Relaxed structures: Hf5CuZn4

One point defect at a time was put into Hf5CuZn4: Zn vacancy (site 1 of 2); Zn vacancy (site 2 of 2); Hf vacancy (site 1 of 3). The perfect cell has 40 atoms. Its lattice was held, and the atoms relaxed.

Hf5CuZn4 (P4/mmm), relaxed in PBEsol:
{"group": "P4/mmm", "cell": {"a": 3.242, "c": 16.266}, "sites": [["Cu", "1d", 0.5, 0.5, 0.5], ["Hf", "1a", 0, 0, 0], ["Hf", "2g", 0, 0, 0.2016], ["Hf", "2g", 0, 0, 0.4034], ["Zn", "2h", 0.5, 0.5, 0.1008], ["Zn", "2h", 0.5, 0.5, 0.3028]]}

A neutral Zn vacancy (site 1 of 2) in Hf5CuZn4 (P4/mmm), 40-atom cell, relaxed in r2SCAN:
{"group": "I4mm", "cell": {"a": 6.532, "c": 32.738}, "sites": [["Cu", "2a", 0, 0, 0.0005], ["Cu", "2a", 0, 0, 0.499], ["Cu", "4b", 0, 0.5, 0.4996], ["Hf", "8c", 0.2436, 0.2436, 0.2516], ["Hf", "8c", 0.2438, 0.2438, 0.3492], ["Hf", "8c", 0.2489, 0.2489, 0.951], ["Hf", "8c", 0.2496, 0.2496, 0.6499], ["Hf", "8c", 0.2497, 0.2497, 0.5483], ["Zn", "2a", 0, 0, 0.0991], ["Zn", "2a", 0, 0, 0.2004], ["Zn", "2a", 0, 0, 0.4007], ["Zn", "2a", 0, 0, 0.599], ["Zn", "2a", 0, 0, 0.7021], ["Zn", "2a", 0, 0, 0.8002], ["Zn", "2a", 0, 0, 0.8988], ["Zn", "4b", 0, 0.5, 0.099], ["Zn", "4b", 0, 0.5, 0.2008], ["Zn", "4b", 0, 0.5, 0.3003], ["Zn", "4b", 0, 0.5, 0.4002]]}

A neutral Zn vacancy (site 1 of 2) in Hf5CuZn4 (P4/mmm), 40-atom cell, relaxed in PBEsol:
{"group": "I4mm", "cell": {"a": 6.485, "c": 32.532}, "sites": [["Cu", "2a", 0, 0, 0.0006], ["Cu", "2a", 0, 0, 0.4986], ["Cu", "4b", 0, 0.5, 0.4996], ["Hf", "8c", 0.2431, 0.2431, 0.2517], ["Hf", "8c", 0.2433, 0.2433, 0.3491], ["Hf", "8c", 0.2484, 0.2484, 0.9509], ["Hf", "8c", 0.2494, 0.2494, 0.65], ["Hf", "8c", 0.2495, 0.2495, 0.5482], ["Zn", "2a", 0, 0, 0.0991], ["Zn", "2a", 0, 0, 0.2002], ["Zn", "2a", 0, 0, 0.401], ["Zn", "2a", 0, 0, 0.599], ["Zn", "2a", 0, 0, 0.7024], ["Zn", "2a", 0, 0, 0.8002], ["Zn", "2a", 0, 0, 0.8984], ["Zn", "4b", 0, 0.5, 0.099], ["Zn", "4b", 0, 0.5, 0.2009], ["Zn", "4b", 0, 0.5, 0.3004], ["Zn", "4b", 0, 0.5, 0.4]]}

A neutral Zn vacancy (site 2 of 2) in Hf5CuZn4 (P4/mmm), 40-atom cell, relaxed in r2SCAN:
{"group": "I4mm", "cell": {"a": 6.532, "c": 32.738}, "sites": [["Cu", "2a", 0, 0, 0.5011], ["Cu", "2a", 0, 0, 0.9957], ["Cu", "4b", 0, 0.5, 0.4981], ["Hf", "8c", 0.2434, 0.2434, 0.3527], ["Hf", "8c", 0.2444, 0.2444, 0.4502], ["Hf", "8c", 0.2476, 0.2476, 0.0474], ["Hf", "8c", 0.2495, 0.2495, 0.7509], ["Hf", "8c", 0.2496, 0.2496, 0.6493], ["Zn", "2a", 0, 0, 0.0986], ["Zn", "2a", 0, 0, 0.2001], ["Zn", "2a", 0, 0, 0.3011], ["Zn", "2a", 0, 0, 0.5975], ["Zn", "2a", 0, 0, 0.7], ["Zn", "2a", 0, 0, 0.8031], ["Zn", "2a", 0, 0, 0.901], ["Zn", "4b", 0, 0.5, 0.0981], ["Zn", "4b", 0, 0.5, 0.2001], ["Zn", "4b", 0, 0.5, 0.3017], ["Zn", "4b", 0, 0.5, 0.4014]]}

A neutral Zn vacancy (site 2 of 2) in Hf5CuZn4 (P4/mmm), 40-atom cell, relaxed in PBEsol:
{"group": "I4mm", "cell": {"a": 6.485, "c": 32.532}, "sites": [["Cu", "2a", 0, 0, 0.5013], ["Cu", "2a", 0, 0, 0.9956], ["Cu", "4b", 0, 0.5, 0.498], ["Hf", "8c", 0.2429, 0.2429, 0.3528], ["Hf", "8c", 0.2439, 0.2439, 0.4501], ["Hf", "8c", 0.2474, 0.2474, 0.0473], ["Hf", "8c", 0.2493, 0.2493, 0.751], ["Hf", "8c", 0.2496, 0.2496, 0.6492], ["Zn", "2a", 0, 0, 0.0987], ["Zn", "2a", 0, 0, 0.2002], ["Zn", "2a", 0, 0, 0.3008], ["Zn", "2a", 0, 0, 0.5974], ["Zn", "2a", 0, 0, 0.7], ["Zn", "2a", 0, 0, 0.8034], ["Zn", "2a", 0, 0, 0.901], ["Zn", "4b", 0, 0.5, 0.0981], ["Zn", "4b", 0, 0.5, 0.2001], ["Zn", "4b", 0, 0.5, 0.3018], ["Zn", "4b", 0, 0.5, 0.4014]]}

A neutral Hf vacancy (site 1 of 3) in Hf5CuZn4 (P4/mmm), 40-atom cell, relaxed in r2SCAN:
{"group": "I4/mmm", "cell": {"a": 6.532, "c": 32.738}, "sites": [["Cu", "8f", 0.25, 0.25, 0.25], ["Hf", "2b", 0, 0, 0.5], ["Hf", "4c", 0, 0.5, 0], ["Hf", "4e", 0, 0, 0.102], ["Hf", "4e", 0, 0, 0.2008], ["Hf", "4e", 0, 0, 0.2977], ["Hf", "4e", 0, 0, 0.4035], ["Hf", "8g", 0, 0.5, 0.0985], ["Hf", "8g", 0, 0.5, 0.2012], ["Zn", "16m", 0.229, 0.229, 0.0468], ["Zn", "16m", 0.2436, 0.2436, 0.3498]]}

A neutral Hf vacancy (site 1 of 3) in Hf5CuZn4 (P4/mmm), 40-atom cell, relaxed in PBEsol:
{"group": "I4/mmm", "cell": {"a": 6.485, "c": 32.532}, "sites": [["Cu", "8f", 0.25, 0.25, 0.25], ["Hf", "2b", 0, 0, 0.5], ["Hf", "4c", 0, 0.5, 0], ["Hf", "4e", 0, 0, 0.1032], ["Hf", "4e", 0, 0, 0.2004], ["Hf", "4e", 0, 0, 0.2973], ["Hf", "4e", 0, 0, 0.405], ["Hf", "8g", 0, 0.5, 0.0984], ["Hf", "8g", 0, 0.5, 0.2011], ["Zn", "16m", 0.223, 0.223, 0.046], ["Zn", "16m", 0.2405, 0.2405, 0.3501]]}
